Relaxed structures: BaSrHfZrO6

In BaSrHfZrO6, every Hf atom was replaced by Ti, Nb or Sn. Each began in the structure of BaSrHfZrO6, and the atoms and the lattice relaxed within its symmetry.

BaSrTiZrO6 (Pmmm), held on the lattice of BaSrHfZrO6, relaxed in PBEsol:
{"group": "Pmmm", "cell": {"a": 4.142, "b": 5.86, "c": 5.862}, "sites": [["Ba", "1c", 0, 0, 0.5], ["O", "1a", 0, 0, 0], ["O", "1g", 0, 0.5, 0.5], ["O", "4v", 0.5, 0.2448, 0.2398], ["Sr", "1e", 0, 0.5, 0], ["Ti", "1b", 0.5, 0, 0], ["Zr", "1h", 0.5, 0.5, 0.5]]}
